Relaxed structures: Ni2SiO4

In Ni2SiO4, one Ni atom in 8 was replaced by Li or Pd. All runs used one cell of 28 atoms, in which the atoms and the lattice relaxed.

Li substituting for Ni in Ni2SiO4 (Fd-3m), 1 in 8, spin-polarized, relaxed in r2SCAN:
{"group": "P2/m", "cell": {"a": 5.641, "b": 5.657, "c": 8.02, "beta": 90.61}, "sites": [["Li", "1c", 0, 0, 0.5], ["Ni", "1b", 0, 0.5, 0], ["Ni", "1e", 0.5, 0.5, 0], ["Ni", "1g", 0.5, 0, 0.5], ["Ni", "4o", 0.2433, 0.2484, 0.7466], ["O", "2m", 0.0118, 0, 0.2408], ["O", "2m", 0.4904, 0, 0.2432], ["O", "2n", 0.0166, 0.5, 0.2568], ["O", "2n", 0.4933, 0.5, 0.255], ["O", "4o", 0.2504, 0.2391, 0.0041], ["O", "4o", 0.257, 0.2605, 0.495], ["Si", "2m", 0.2482, 0, 0.1245], ["Si", "2n", 0.2577, 0.5, 0.3782]]}

Li substituting for Ni in Ni2SiO4 (Fd-3m), 1 in 8, spin-polarized, relaxed in PBEsol:
{"group": "P2/m", "cell": {"a": 5.63, "b": 5.637, "c": 8.006, "beta": 90.6}, "sites": [["Li", "1c", 0, 0, 0.5], ["Ni", "1b", 0, 0.5, 0], ["Ni", "1e", 0.5, 0.5, 0], ["Ni", "1g", 0.5, 0, 0.5], ["Ni", "4o", 0.2434, 0.2489, 0.7469], ["O", "2m", 0.0096, 0, 0.2416], ["O", "2m", 0.4912, 0, 0.2436], ["O", "2n", 0.0159, 0.5, 0.2564], ["O", "2n", 0.4949, 0.5, 0.2539], ["O", "4o", 0.25, 0.2409, 0.0031], ["O", "4o", 0.2574, 0.2584, 0.4963], ["Si", "2m", 0.2473, 0, 0.1243], ["Si", "2n", 0.2589, 0.5, 0.3791]]}

Li substituting for Ni in Ni2SiO4 (Fd-3m), 1 in 8, spin-polarized, relaxed in r2SCAN+rVV10:
{"group": "P2/m", "cell": {"a": 5.628, "b": 5.644, "c": 7.998, "beta": 90.59}, "sites": [["Li", "1c", 0, 0, 0.5], ["Ni", "1b", 0, 0.5, 0], ["Ni", "1e", 0.5, 0.5, 0], ["Ni", "1g", 0.5, 0, 0.5], ["Ni", "4o", 0.2433, 0.2484, 0.7466], ["O", "2m", 0.0115, 0, 0.2415], ["O", "2m", 0.4907, 0, 0.2433], ["O", "2n", 0.0163, 0.5, 0.2565], ["O", "2n", 0.4935, 0.5, 0.2548], ["O", "4o", 0.2503, 0.2393, 0.0039], ["O", "4o", 0.2565, 0.26, 0.4951], ["Si", "2m", 0.2481, 0, 0.1246], ["Si", "2n", 0.2575, 0.5, 0.3782]]}

Pd substituting for Ni in Ni2SiO4 (Fd-3m), 1 in 8, spin-polarized, relaxed in r2SCAN:
{"group": "P2/m", "cell": {"a": 5.712, "b": 5.758, "c": 8.096, "beta": 90.8}, "sites": [["Ni", "1b", 0, 0.5, 0], ["Ni", "1e", 0.5, 0.5, 0], ["Ni", "1g", 0.5, 0, 0.5], ["Ni", "4o", 0.2508, 0.2509, 0.7509], ["O", "2m", 0.0114, 0, 0.2292], ["O", "2m", 0.4882, 0, 0.2427], ["O", "2n", 0.0137, 0.5, 0.2558], ["O", "2n", 0.4896, 0.5, 0.2519], ["O", "4o", 0.2525, 0.2388, 0.0045], ["O", "4o", 0.2638, 0.2712, 0.4933], ["Pd", "1c", 0, 0, 0.5], ["Si", "2m", 0.2524, 0, 0.1197], ["Si", "2n", 0.2562, 0.5, 0.3716]]}

Pd substituting for Ni in Ni2SiO4 (Fd-3m), 1 in 8, spin-polarized, relaxed in PBEsol:
{"group": "P2/m", "cell": {"a": 5.694, "b": 5.745, "c": 8.066, "beta": 90.88}, "sites": [["Ni", "1b", 0, 0.5, 0], ["Ni", "1e", 0.5, 0.5, 0], ["Ni", "1g", 0.5, 0, 0.5], ["Ni", "4o", 0.251, 0.2509, 0.7509], ["O", "2m", 0.0096, 0, 0.2296], ["O", "2m", 0.4902, 0, 0.2435], ["O", "2n", 0.0117, 0.5, 0.2548], ["O", "2n", 0.4915, 0.5, 0.2509], ["O", "4o", 0.2526, 0.2409, 0.0037], ["O", "4o", 0.2641, 0.2696, 0.4942], ["Pd", "1c", 0, 0, 0.5], ["Si", "2m", 0.2523, 0, 0.1194], ["Si", "2n", 0.2562, 0.5, 0.3714]]}

Pd substituting for Ni in Ni2SiO4 (Fd-3m), 1 in 8, spin-polarized, relaxed in r2SCAN+rVV10:
{"group": "P2/m", "cell": {"a": 5.698, "b": 5.743, "c": 8.08, "beta": 90.78}, "sites": [["Ni", "1b", 0, 0.5, 0], ["Ni", "1e", 0.5, 0.5, 0], ["Ni", "1g", 0.5, 0, 0.5], ["Ni", "4o", 0.251, 0.251, 0.751], ["O", "2m", 0.0106, 0, 0.2293], ["O", "2m", 0.4882, 0, 0.243], ["O", "2n", 0.0133, 0.5, 0.2558], ["O", "2n", 0.4897, 0.5, 0.2519], ["O", "4o", 0.2523, 0.239, 0.0045], ["O", "4o", 0.264, 0.271, 0.4939], ["Pd", "1c", 0, 0, 0.5], ["Si", "2m", 0.2523, 0, 0.1198], ["Si", "2n", 0.2561, 0.5, 0.3716]]}
